Relaxed structures: Cu4ZnSn

In Cu4ZnSn, one Sn atom in 4 was replaced by Ga, As or Cd. All runs used one cell of 24 atoms, in which the atoms and the lattice relaxed.

Cu4ZnSn (F-43m), relaxed in PBEsol:
{"group": "F-43m", "cell": {"a": 6.886}, "sites": [["Cu", "16e", 0.1246, 0.1246, 0.1246], ["Sn", "4b", 0, 0, 0.5], ["Zn", "4d", 0.25, 0.25, 0.75]]}

Cu4ZnSn (F-43m), relaxed in r2SCAN+rVV10:
{"group": "F-43m", "cell": {"a": 6.879}, "sites": [["Cu", "16e", 0.1246, 0.1246, 0.1246], ["Sn", "4b", 0, 0, 0.5], ["Zn", "4d", 0.25, 0.25, 0.75]]}

Cu4ZnSn (F-43m), relaxed in HSE06:
{"group": "F-43m", "cell": {"a": 6.992}, "sites": [["Cu", "16e", 0.1246, 0.1246, 0.1246], ["Sn", "4b", 0, 0, 0.5], ["Zn", "4d", 0.25, 0.25, 0.75]]}

Ga substituting for Sn in Cu4ZnSn (F-43m), 1 in 4, relaxed in r2SCAN:
{"group": "P-43m", "cell": {"a": 6.88}, "sites": [["Cu", "4e", 0.3752, 0.3752, 0.6248], ["Cu", "12i", 0.1233, 0.1233, 0.6273], ["Ga", "1a", 0, 0, 0], ["Sn", "3c", 0, 0.5, 0.5], ["Zn", "4e", 0.2365, 0.2365, 0.2365]]}

Ga substituting for Sn in Cu4ZnSn (F-43m), 1 in 4, relaxed in PBEsol:
{"group": "P-43m", "cell": {"a": 6.856}, "sites": [["Cu", "4e", 0.3752, 0.3752, 0.6248], ["Cu", "12i", 0.1233, 0.1233, 0.6273], ["Ga", "1a", 0, 0, 0], ["Sn", "3c", 0, 0.5, 0.5], ["Zn", "4e", 0.2373, 0.2373, 0.2373]]}

Ga substituting for Sn in Cu4ZnSn (F-43m), 1 in 4, relaxed in r2SCAN+rVV10:
{"group": "P-43m", "cell": {"a": 6.848}, "sites": [["Cu", "4e", 0.3752, 0.3752, 0.6248], ["Cu", "12i", 0.1232, 0.1232, 0.6273], ["Ga", "1a", 0, 0, 0], ["Sn", "3c", 0, 0.5, 0.5], ["Zn", "4e", 0.2374, 0.2374, 0.2374]]}

Ga substituting for Sn in Cu4ZnSn (F-43m), 1 in 4, relaxed in HSE06:
{"group": "P-43m", "cell": {"a": 6.964}, "sites": [["Cu", "4e", 0.3751, 0.3751, 0.6249], ["Cu", "12i", 0.1235, 0.1235, 0.6269], ["Ga", "1a", 0, 0, 0], ["Sn", "3c", 0, 0.5, 0.5], ["Zn", "4e", 0.2381, 0.2381, 0.2381]]}

As substituting for Sn in Cu4ZnSn (F-43m), 1 in 4, relaxed in r2SCAN:
{"group": "P-43m", "cell": {"a": 6.895}, "sites": [["As", "1a", 0, 0, 0], ["Cu", "4e", 0.3756, 0.3756, 0.6244], ["Cu", "12i", 0.1249, 0.1249, 0.624], ["Sn", "3c", 0, 0.5, 0.5], ["Zn", "4e", 0.2418, 0.2418, 0.2418]]}

As substituting for Sn in Cu4ZnSn (F-43m), 1 in 4, relaxed in PBEsol:
{"group": "P-43m", "cell": {"a": 6.869}, "sites": [["As", "1a", 0, 0, 0], ["Cu", "4e", 0.3755, 0.3755, 0.6245], ["Cu", "12i", 0.1246, 0.1246, 0.6247], ["Sn", "3c", 0, 0.5, 0.5], ["Zn", "4e", 0.2414, 0.2414, 0.2414]]}

As substituting for Sn in Cu4ZnSn (F-43m), 1 in 4, relaxed in r2SCAN+rVV10:
{"group": "P-43m", "cell": {"a": 6.864}, "sites": [["As", "1a", 0, 0, 0], ["Cu", "4e", 0.3755, 0.3755, 0.6245], ["Cu", "12i", 0.1248, 0.1248, 0.6242], ["Sn", "3c", 0, 0.5, 0.5], ["Zn", "4e", 0.2426, 0.2426, 0.2426]]}

As substituting for Sn in Cu4ZnSn (F-43m), 1 in 4, relaxed in HSE06:
{"group": "P-43m", "cell": {"a": 6.975}, "sites": [["As", "1a", 0, 0, 0], ["Cu", "4e", 0.3755, 0.3755, 0.6245], ["Cu", "12i", 0.1249, 0.1249, 0.6243], ["Sn", "3c", 0, 0.5, 0.5], ["Zn", "4e", 0.2419, 0.2419, 0.2419]]}

Cd substituting for Sn in Cu4ZnSn (F-43m), 1 in 4, relaxed in r2SCAN:
{"group": "P-43m", "cell": {"a": 6.906}, "sites": [["Cd", "1a", 0, 0, 0], ["Cu", "4e", 0.3755, 0.3755, 0.6245], ["Cu", "12i", 0.1246, 0.1246, 0.6246], ["Sn", "3c", 0, 0.5, 0.5], ["Zn", "4e", 0.2404, 0.2404, 0.2404]]}

Cd substituting for Sn in Cu4ZnSn (F-43m), 1 in 4, relaxed in PBEsol:
{"group": "P-43m", "cell": {"a": 6.879}, "sites": [["Cd", "1a", 0, 0, 0], ["Cu", "4e", 0.3755, 0.3755, 0.6245], ["Cu", "12i", 0.1245, 0.1245, 0.6249], ["Sn", "3c", 0, 0.5, 0.5], ["Zn", "4e", 0.2402, 0.2402, 0.2402]]}

Cd substituting for Sn in Cu4ZnSn (F-43m), 1 in 4, relaxed in r2SCAN+rVV10:
{"group": "P-43m", "cell": {"a": 6.874}, "sites": [["Cd", "1a", 0, 0, 0], ["Cu", "4e", 0.3755, 0.3755, 0.6245], ["Cu", "12i", 0.1245, 0.1245, 0.6247], ["Sn", "3c", 0, 0.5, 0.5], ["Zn", "4e", 0.2408, 0.2408, 0.2408]]}

Cd substituting for Sn in Cu4ZnSn (F-43m), 1 in 4, relaxed in HSE06:
{"group": "P-43m", "cell": {"a": 6.993}, "sites": [["Cd", "1a", 0, 0, 0], ["Cu", "4e", 0.3755, 0.3755, 0.6245], ["Cu", "12i", 0.1249, 0.1249, 0.6241], ["Sn", "3c", 0, 0.5, 0.5], ["Zn", "4e", 0.2419, 0.2419, 0.2419]]}
